Relaxed structures from a DFT study of interstitial Li in TiO2 (I41/amd)

They can include metastable forms and reference structures, such as a clean host or a free molecule. Learned potentials proposed many of the starting structures, and made any amorphous part.

A periodic cell (LiO48Ti24, charge +1), relaxed in r2SCAN:
73
Lattice="0 0 9.58 -7.5551 7.5551 0 -9.4438 -1.8888 4.79" pbc="T T T"
Ti -3.747 2.84 1.2
Ti -7.499 6.654 1.206
O -5.647 2.837 1.604
O -9.442 6.543 1.598
O -7.542 2.794 3.183
O -3.769 2.806 3.191
O -11.33 6.619 3.185
O -7.55 6.613 3.184
Ti -5.666 -0.953 3.606
Ti -9.433 2.801 3.605
Ti -5.654 2.819 3.609
Ti -9.445 6.62 3.607
O -9.423 0.929 4.008
O -5.653 0.933 4.007
O -1.874 0.934 4.006
O -13.187 4.712 4.003
O -9.434 4.709 3.989
O -5.656 4.711 4.004
O -5.672 -0.953 5.588
O -9.459 -0.946 5.596
O -13.218 2.831 5.585
O -9.444 2.829 5.584
O -5.668 2.826 5.587
O -9.448 6.596 5.585
Ti -9.428 0.946 6
Ti -5.657 0.932 5.992
Ti -1.888 0.922 5.994
Ti -13.2 4.717 5.986
Ti -9.433 4.71 5.992
Ti -5.665 4.707 5.984
O -7.55 0.945 6.397
O -3.772 0.945 6.396
O -11.324 0.958 6.397
O -15.095 4.711 6.395
O -11.322 4.723 6.404
O -7.553 4.72 6.404
O -9.436 0.936 7.981
O -5.658 0.922 7.979
O -1.883 0.919 7.981
O -13.218 4.709 7.982
O -9.434 4.702 8.01
O -5.65 4.706 7.979
Ti -11.329 0.947 8.384
Ti -7.547 0.932 8.379
Ti -3.774 0.936 8.379
Ti -15.111 4.714 8.395
Ti -11.351 4.715 8.377
Ti -7.527 4.706 8.377
O -7.538 -0.956 8.793
O -11.34 2.821 8.796
O -7.512 2.819 8.797
O -3.768 2.823 8.797
O -11.338 6.603 8.801
O -7.522 6.603 8.799
O -11.33 0.929 10.38
O -7.569 0.925 10.379
O -3.764 0.944 10.38
O -15.129 4.71 10.375
O -11.283 4.71 10.383
O -7.601 4.712 10.38
Li -9.438 4.717 10.727
Ti -7.568 -0.971 10.782
Ti -11.371 2.778 10.79
Ti -7.488 2.772 10.784
Ti -11.381 6.656 10.782
O -5.672 -0.955 11.182
O -9.445 -0.948 11.191
O -13.224 2.851 11.182
O -9.437 2.884 11.18
O -7.548 -0.965 12.768
O -11.324 2.781 12.761
Ti -9.441 -0.963 13.17
Ti -13.215 2.824 13.185

A periodic cell (LiO48Ti24, charge +1), relaxed in r2SCAN:
73
Lattice="0 0 9.58 -7.5551 7.5551 0 -9.4438 -1.8888 4.79" pbc="T T T"
Ti -3.734 2.87 1.215
Ti -7.543 6.616 1.215
O -5.675 2.79 1.619
O -9.441 6.615 1.614
O -7.568 2.841 3.199
O -3.78 2.839 3.201
O -11.332 6.562 3.199
O -7.56 6.578 3.201
Ti -5.67 -0.989 3.622
Ti -9.449 2.824 3.621
Ti -5.67 2.836 3.625
Ti -9.448 6.598 3.621
O -9.429 0.929 4.019
O -5.669 0.927 3.955
O -1.9 0.928 4.017
O -13.22 4.694 4.023
O -9.442 4.705 4.023
O -5.662 4.712 4.023
O -9.451 -0.954 5.598
O -5.679 -0.952 5.59
O -13.241 2.828 5.61
O -9.463 2.816 5.602
O -5.681 2.807 5.593
O -9.456 6.598 5.599
Ti -9.431 0.932 6
Ti -5.669 0.925 6.016
Ti -1.91 0.923 6.002
Ti -13.219 4.714 6.018
Ti -9.448 4.705 6.006
Ti -5.678 4.691 6.01
O -11.332 0.917 6.408
O -7.559 0.937 6.416
O -3.787 0.939 6.416
O -15.113 4.73 6.416
O -11.34 4.723 6.411
O -7.562 4.716 6.41
O -9.449 0.921 7.998
O -5.669 0.92 7.995
O -1.893 0.917 7.997
O -13.224 4.703 7.996
O -9.447 4.696 7.993
O -5.671 4.678 7.995
Ti -11.34 0.93 8.405
Ti -7.578 0.936 8.402
Ti -3.763 0.925 8.403
Ti -15.12 4.709 8.396
Ti -11.335 4.704 8.395
Ti -7.563 4.715 8.393
O -7.575 -0.963 8.817
O -11.321 2.816 8.807
O -7.578 2.817 8.812
O -3.749 2.817 8.819
O -11.307 6.589 8.812
O -7.551 6.595 8.807
O -11.361 0.926 10.389
O -7.487 0.93 10.406
O -3.871 0.926 10.403
O -15.127 4.696 10.4
O -11.356 4.695 10.396
O -7.556 4.719 10.39
Ti -7.609 -1.013 10.795
Ti -11.356 2.795 10.795
Ti -7.613 2.875 10.795
Ti -11.286 6.535 10.796
Li -5.677 0.931 10.968
O -9.461 -0.935 11.197
O -5.673 -0.931 11.2
O -13.234 2.823 11.201
O -9.459 2.815 11.193
O -7.563 -0.989 12.78
O -11.339 2.809 12.781
Ti -9.444 -0.955 13.196
Ti -13.225 2.814 13.181

A periodic cell (LiO48Ti24, charge +1), relaxed in r2SCAN:
73
Lattice="0 0 9.58 -7.5551 7.5551 0 -9.4438 -1.8888 4.79" pbc="T T T"
Ti -3.754 2.814 1.198
Ti -7.539 6.605 1.186
O -5.648 2.849 1.593
O -9.422 6.611 1.59
O -7.53 2.813 3.175
O -3.758 2.813 3.177
O -11.303 6.567 3.181
O -7.53 6.596 3.178
Ti -5.605 -0.914 3.581
Ti -9.411 2.844 3.58
Ti -5.643 2.827 3.576
Ti -9.414 6.606 3.586
O -5.631 0.937 3.982
O -1.867 0.934 3.985
O -9.413 0.951 3.985
O -13.307 4.711 3.969
O -9.392 4.716 3.991
O -5.64 4.716 3.996
O -5.638 -0.957 5.565
O -9.457 -0.945 5.562
O -13.189 2.822 5.563
O -9.445 2.83 5.573
O -5.663 2.808 5.565
O -9.429 6.605 5.568
Ti -9.425 0.944 5.981
Ti -5.637 0.916 5.983
Ti -1.865 0.939 5.968
Ti -13.194 4.703 5.981
Ti -9.418 4.715 5.971
Ti -5.637 4.671 5.958
O -11.315 0.945 6.388
O -7.54 0.939 6.381
O -3.76 0.948 6.388
O -15.099 4.727 6.401
O -11.319 4.727 6.382
O -7.54 4.702 6.387
O -9.422 0.921 7.968
O -5.649 0.908 7.963
O -1.876 0.917 7.972
O -13.209 4.693 7.964
O -9.431 4.713 7.973
O -5.643 4.722 7.956
Ti -11.314 0.932 8.373
Ti -7.544 0.928 8.356
Ti -3.774 0.911 8.373
Ti -15.101 4.713 8.388
Ti -11.336 4.705 8.37
Ti -7.586 4.658 8.37
O -7.526 -0.962 8.789
O -11.303 2.823 8.776
O -7.515 2.813 8.769
O -3.756 2.809 8.777
O -11.306 6.593 8.778
O -7.428 6.607 8.758
O -7.566 4.715 10.347
O -11.313 0.936 10.36
O -3.768 0.933 10.363
O -7.544 0.952 10.354
O -15.089 4.713 10.443
O -11.341 4.712 10.361
Ti -7.533 -0.908 10.749
Ti -11.31 2.822 10.756
Ti -7.534 2.834 10.776
Ti -11.309 6.596 10.761
O -9.429 -0.936 11.178
O -5.643 -0.923 11.178
O -13.197 2.793 11.177
O -9.425 2.837 11.177
O -7.534 -0.963 12.75
O -11.307 2.846 12.763
Li -15.114 4.71 12.81
Ti -9.474 -0.899 13.166
Ti -13.156 2.764 13.167

A periodic cell (LiO96Ti48, charge +1), relaxed in r2SCAN:
145
Lattice="0 -7.5551 9.58 0 7.5551 9.58 -11.3326 -7.5551 0" pbc="T T T"
O -3.732 -2.834 0.806
Ti -11.278 -8.448 1.2
Ti -7.575 -4.721 1.193
O -5.679 -4.709 1.6
O -1.889 -1.002 1.586
O -11.33 -8.476 3.177
O -3.779 -4.752 3.178
O -7.558 -4.723 3.185
O -3.777 -0.918 3.177
Ti -9.436 -8.497 3.601
Ti -9.447 -4.721 3.599
Ti -5.676 -4.722 3.602
Ti -5.675 -0.943 3.602
Ti -1.89 -0.921 3.601
O -9.436 -6.61 4
O -5.668 -6.611 4
O -5.651 -2.833 3.994
O -1.887 -2.833 3.962
O -1.883 0.952 3.998
O -9.444 -8.498 5.58
O -9.448 -4.72 5.585
O -5.673 -4.722 5.58
O -1.891 -4.723 5.569
O -5.673 -0.944 5.579
O -1.891 -0.942 5.569
O -1.892 2.838 5.593
Ti -9.447 -10.388 5.982
Ti -9.44 -6.609 5.988
Ti -5.669 -6.613 5.988
Ti -9.433 -2.833 5.986
Ti -5.662 -2.834 5.982
Ti -1.888 -2.834 5.967
Ti -1.888 0.951 5.991
O -7.555 -6.608 6.394
O -3.777 -6.603 6.393
O -11.331 -2.83 6.408
O -7.55 -2.83 6.392
O -3.774 -2.83 6.382
O -0.004 -2.83 6.382
O -3.778 0.943 6.392
O 0 0.943 6.393
O -9.451 -10.39 7.969
O -9.443 -6.616 7.975
O -5.665 -6.61 7.976
O -1.888 -6.624 7.975
O -9.432 -2.834 7.98
O -5.658 -2.835 7.969
O -1.888 -2.836 7.955
O -5.665 0.939 7.975
O -1.888 0.955 7.974
O -1.887 4.719 8.023
Ti -7.57 -10.387 8.384
Ti -7.555 -6.61 8.383
Ti -3.779 -6.604 8.371
Ti -11.304 -2.833 8.372
Ti -7.541 -2.832 8.383
Ti -3.772 -2.831 8.369
Ti -0.006 -2.833 8.369
Ti -7.555 0.945 8.383
Ti -3.779 0.941 8.372
Ti 0.001 0.94 8.371
O -7.558 -8.499 8.788
O -3.8 -8.499 8.798
O -11.303 -4.722 8.796
O -7.544 -4.721 8.788
O -3.769 -4.721 8.788
O 0 -4.721 8.789
O -11.304 -0.943 8.798
O -7.544 -0.944 8.788
O -3.769 -0.945 8.788
O -0.001 -0.945 8.788
O -3.8 2.832 8.796
O -7.572 -10.388 10.371
O -7.557 -6.61 10.372
O -3.768 -6.601 10.376
O -0.016 -6.602 10.377
O -7.546 -2.833 10.371
O -3.777 -2.832 10.365
O -0.007 -2.832 10.364
O -7.557 0.945 10.372
O -3.77 0.937 10.374
O -0.015 0.937 10.375
O -0.049 4.722 10.385
Li -1.889 4.725 10.726
Ti -7.576 -8.5 10.772
Ti -3.83 -8.447 10.778
Ti -11.277 -4.772 10.779
Ti -7.532 -4.722 10.772
Ti -3.77 -4.706 10.782
Ti -0.005 -4.707 10.782
Ti -3.77 -0.958 10.781
Ti -0.005 -0.959 10.782
Ti -7.532 -0.945 10.773
Ti -3.829 2.784 10.782
O -9.452 -12.274 11.186
O -9.452 -8.495 11.186
O -5.677 -8.507 11.178
O -9.433 -4.711 11.178
O -5.658 -4.719 11.186
O -1.889 -4.708 11.191
O -1.888 -0.95 11.191
O -9.432 -0.948 11.179
O -5.658 -0.94 11.186
O -1.889 2.893 11.167
O -7.557 -8.504 12.765
O -11.331 -4.748 12.757
O -7.552 -4.722 12.765
O -3.775 -4.718 12.77
O -0.002 -4.717 12.77
O -3.775 -0.952 12.77
O -0.001 -0.954 12.769
O -7.551 -0.949 12.765
Ti -9.447 -8.498 13.179
Ti -9.436 -4.722 13.182
Ti -5.664 -4.721 13.179
Ti -1.889 -4.711 13.181
Ti -1.889 -0.953 13.181
Ti -5.664 -0.943 13.179
Ti -1.888 2.811 13.181
O -9.439 -10.388 13.583
O -9.437 -6.611 13.58
O -5.668 -6.61 13.58
O -9.449 -2.833 13.574
O -5.663 -2.833 13.583
O -1.885 -2.833 13.603
O -1.883 0.937 13.578
O -9.449 -8.5 15.165
O -9.444 -4.722 15.16
O -5.668 -4.72 15.165
O -5.668 -0.945 15.165
O -1.892 -0.948 15.173
Ti -9.44 -6.613 15.568
Ti -5.669 -6.609 15.567
Ti -5.676 -2.833 15.566
Ti -1.888 -2.833 15.594
Ti -1.888 0.937 15.571
O -7.555 -6.608 15.974
O -7.56 -2.83 15.973
O -3.779 -2.83 15.989
O 0 0.951 15.974
O -9.443 -6.61 17.555
O -5.677 -2.835 17.561
Ti -11.331 -6.606 17.952
Ti -3.808 -2.834 17.952
O -7.558 -4.721 18.368

A periodic cell (LiO48Ti24, charge +1), relaxed in HSE06:
73
Lattice="0 0 9.58 -7.5551 7.5551 0 -9.4438 -1.8888 4.79" pbc="T T T"
Ti -3.748 2.839 1.201
Ti -7.494 6.656 1.204
O -5.65 2.836 1.616
O -9.439 6.538 1.609
O -7.543 2.797 3.171
O -3.768 2.813 3.178
O -11.329 6.622 3.172
O -7.547 6.617 3.17
Ti -5.667 -0.95 3.607
Ti -9.435 2.803 3.607
Ti -5.654 2.822 3.608
Ti -9.444 6.621 3.609
O -9.428 0.932 4.018
O -5.656 0.935 4.02
O -1.874 0.933 4.017
O -13.194 4.713 4.016
O -9.434 4.71 4.002
O -5.66 4.712 4.016
O -5.669 -0.955 5.575
O -9.453 -0.948 5.583
O -13.215 2.828 5.573
O -9.442 2.828 5.572
O -5.664 2.825 5.575
O -9.444 6.595 5.573
Ti -9.429 0.946 5.999
Ti -5.658 0.931 5.993
Ti -1.887 0.92 5.993
Ti -13.2 4.716 5.986
Ti -9.433 4.708 5.993
Ti -5.667 4.706 5.982
O -7.55 0.942 6.411
O -3.771 0.94 6.41
O -11.325 0.952 6.412
O -15.096 4.71 6.405
O -11.322 4.72 6.415
O -7.553 4.716 6.415
O -9.435 0.938 7.967
O -5.658 0.925 7.966
O -1.884 0.919 7.968
O -13.217 4.709 7.969
O -9.435 4.705 7.998
O -5.654 4.707 7.967
Ti -11.328 0.945 8.384
Ti -7.547 0.932 8.38
Ti -3.775 0.938 8.38
Ti -15.11 4.715 8.394
Ti -11.351 4.714 8.375
Ti -7.529 4.708 8.376
O -7.541 -0.956 8.806
O -11.343 2.82 8.808
O -7.516 2.82 8.81
O -3.769 2.824 8.809
O -11.343 6.603 8.813
O -7.523 6.605 8.812
O -11.328 0.928 10.369
O -7.562 0.928 10.369
O -3.766 0.942 10.371
O -15.123 4.71 10.362
O -11.275 4.71 10.373
O -7.605 4.711 10.37
Li -9.439 4.718 10.73
Ti -7.565 -0.971 10.782
Ti -11.376 2.77 10.787
Ti -7.485 2.768 10.784
Ti -11.383 6.659 10.783
O -9.442 -0.953 11.203
O -5.669 -0.957 11.194
O -13.224 2.843 11.194
O -9.437 2.891 11.191
O -11.327 2.789 12.75
O -7.548 -0.962 12.756
Ti -9.442 -0.96 13.168
Ti -13.217 2.825 13.186

A periodic cell (LiO48Ti24, net moment 1 μB), relaxed in HSE06:
73
Lattice="0 0 9.58 -7.5551 7.5551 0 -9.4438 -1.8888 4.79" pbc="T T T"
Ti -3.755 2.842 1.205
Ti -7.496 6.658 1.205
O -5.656 2.84 1.616
O -9.442 6.535 1.608
O -7.55 2.791 3.172
O -3.778 2.821 3.179
O -11.333 6.62 3.171
O -7.554 6.624 3.173
Ti -5.658 -0.95 3.613
Ti -9.426 2.807 3.612
Ti -5.648 2.822 3.613
Ti -9.433 6.619 3.612
O -9.438 0.931 4.013
O -5.66 0.931 4.014
O -1.885 0.935 4.011
O -13.201 4.71 4.013
O -9.436 4.708 3.997
O -5.675 4.71 4.013
O -9.448 -0.95 5.582
O -5.658 -0.959 5.576
O -13.209 2.821 5.573
O -9.432 2.823 5.574
O -5.655 2.824 5.577
O -9.434 6.597 5.573
Ti -5.666 0.937 5.994
Ti -1.897 0.921 5.994
Ti -9.434 0.951 6.002
Ti -13.206 4.721 5.99
Ti -9.441 4.713 5.997
Ti -5.678 4.706 5.983
O -11.329 0.947 6.412
O -7.549 0.934 6.408
O -3.763 0.935 6.409
O -15.102 4.709 6.402
O -11.322 4.713 6.413
O -7.545 4.71 6.415
O -9.44 0.944 7.971
O -5.657 0.932 7.969
O -1.878 0.916 7.969
O -13.223 4.713 7.971
O -9.434 4.71 8
O -5.651 4.705 7.971
Ti -11.32 0.938 8.38
Ti -7.544 0.928 8.373
Ti -3.771 0.935 8.373
Ti -15.102 4.712 8.395
Ti -11.346 4.713 8.37
Ti -7.524 4.705 8.373
O -7.551 -0.951 8.805
O -11.348 2.823 8.809
O -7.525 2.823 8.81
O -3.766 2.823 8.806
O -11.347 6.608 8.81
O -7.524 6.605 8.812
O -11.316 0.931 10.373
O -7.557 0.931 10.371
O -3.767 0.942 10.372
O -15.109 4.713 10.365
O -11.278 4.715 10.374
O -7.602 4.712 10.372
Li -9.441 4.717 10.736
Ti -7.573 -0.973 10.778
Ti -11.387 2.77 10.779
Ti -7.494 2.768 10.781
Ti -11.389 6.657 10.78
O -9.432 -0.957 11.203
O -5.667 -0.954 11.195
O -13.215 2.832 11.193
O -9.433 2.899 11.191
O -7.548 -0.96 12.758
O -11.326 2.794 12.75
Ti -9.434 -0.959 13.17
Ti -13.206 2.823 13.187

A periodic cell (LiO48Ti24, charge +1), relaxed in DD-RSH-CAM:
73
Lattice="0 0 9.58 -7.5551 7.5551 0 -9.4438 -1.8888 4.79" pbc="T T T"
Ti -3.75 2.838 1.201
Ti -7.493 6.657 1.203
O -5.652 2.833 1.625
O -9.438 6.532 1.619
O -7.544 2.799 3.161
O -3.768 2.816 3.168
O -11.329 6.623 3.162
O -7.547 6.619 3.16
Ti -5.667 -0.95 3.607
Ti -9.435 2.804 3.609
Ti -5.654 2.822 3.608
Ti -9.443 6.62 3.61
O -9.43 0.934 4.027
O -5.657 0.935 4.029
O -1.876 0.932 4.026
O -13.197 4.713 4.026
O -9.434 4.711 4.012
O -5.661 4.713 4.025
O -5.667 -0.955 5.565
O -9.448 -0.949 5.573
O -13.213 2.827 5.563
O -9.44 2.828 5.563
O -5.662 2.825 5.564
O -9.442 6.595 5.563
Ti -9.43 0.945 5.998
Ti -5.658 0.931 5.993
Ti -1.886 0.922 5.993
Ti -13.202 4.716 5.985
Ti -9.433 4.708 5.993
Ti -5.666 4.707 5.982
O -11.326 0.95 6.422
O -7.551 0.94 6.421
O -3.771 0.938 6.42
O -15.097 4.711 6.415
O -11.322 4.718 6.425
O -7.554 4.714 6.425
O -9.436 0.939 7.957
O -5.658 0.927 7.956
O -1.884 0.92 7.958
O -13.215 4.71 7.959
O -9.436 4.706 7.987
O -5.656 4.708 7.957
Ti -11.328 0.943 8.384
Ti -7.547 0.931 8.38
Ti -3.775 0.938 8.381
Ti -15.108 4.716 8.394
Ti -11.351 4.713 8.374
Ti -7.53 4.709 8.375
O -7.543 -0.956 8.816
O -11.344 2.82 8.818
O -7.518 2.821 8.82
O -3.77 2.825 8.819
O -11.345 6.602 8.823
O -7.524 6.606 8.821
O -11.328 0.928 10.359
O -7.558 0.928 10.36
O -3.767 0.941 10.361
O -15.12 4.711 10.352
O -11.269 4.709 10.364
O -7.61 4.711 10.362
Li -9.439 4.719 10.731
Ti -7.564 -0.97 10.782
Ti -11.378 2.768 10.787
Ti -7.485 2.767 10.783
Ti -11.383 6.659 10.782
O -9.441 -0.955 11.213
O -5.667 -0.956 11.204
O -13.223 2.837 11.204
O -9.437 2.896 11.2
O -7.548 -0.96 12.746
O -11.327 2.793 12.739
Ti -9.441 -0.958 13.168
Ti -13.219 2.824 13.186

A periodic cell (LiO48Ti24, net moment 1 μB), relaxed in DD-RSH-CAM:
73
Lattice="0 0 9.58 -7.5551 7.5551 0 -9.4438 -1.8888 4.79" pbc="T T T"
Ti -3.756 2.841 1.205
Ti -7.495 6.658 1.205
O -5.657 2.836 1.625
O -9.442 6.529 1.618
O -7.551 2.793 3.162
O -3.779 2.823 3.169
O -11.333 6.622 3.161
O -7.555 6.625 3.163
Ti -5.659 -0.95 3.613
Ti -9.428 2.808 3.614
Ti -5.649 2.822 3.613
Ti -9.433 6.619 3.615
O -9.437 0.932 4.021
O -5.66 0.931 4.022
O -1.886 0.935 4.02
O -13.201 4.71 4.022
O -9.437 4.709 4.005
O -5.674 4.711 4.022
O -9.444 -0.952 5.572
O -5.658 -0.96 5.565
O -13.209 2.819 5.562
O -9.432 2.821 5.564
O -5.656 2.824 5.566
O -9.434 6.598 5.564
Ti -9.433 0.95 6.001
Ti -5.665 0.936 5.994
Ti -1.895 0.921 5.993
Ti -13.206 4.721 5.99
Ti -9.441 4.713 5.996
Ti -5.677 4.706 5.983
O -11.329 0.945 6.422
O -7.549 0.934 6.418
O -3.761 0.934 6.42
O -15.103 4.71 6.412
O -11.322 4.712 6.423
O -7.543 4.708 6.425
O -9.441 0.945 7.961
O -5.657 0.933 7.96
O -1.878 0.919 7.959
O -13.222 4.714 7.962
O -9.435 4.71 7.991
O -5.652 4.706 7.962
Ti -11.321 0.937 8.381
Ti -7.545 0.928 8.373
Ti -3.771 0.936 8.373
Ti -15.101 4.713 8.395
Ti -11.346 4.713 8.369
Ti -7.526 4.706 8.371
O -7.552 -0.95 8.815
O -11.349 2.823 8.819
O -7.525 2.824 8.82
O -3.766 2.823 8.816
O -11.347 6.608 8.82
O -7.524 6.605 8.821
O -11.319 0.932 10.364
O -7.554 0.932 10.362
O -3.768 0.941 10.362
O -15.109 4.714 10.355
O -11.271 4.715 10.365
O -7.607 4.711 10.363
Li -9.442 4.717 10.737
Ti -7.57 -0.972 10.778
Ti -11.387 2.769 10.778
Ti -7.493 2.768 10.781
Ti -11.389 6.657 10.78
O -9.43 -0.957 11.213
O -5.665 -0.954 11.205
O -13.213 2.829 11.203
O -9.433 2.903 11.2
O -7.548 -0.959 12.748
O -11.327 2.795 12.74
Ti -9.434 -0.957 13.17
Ti -13.208 2.823 13.187
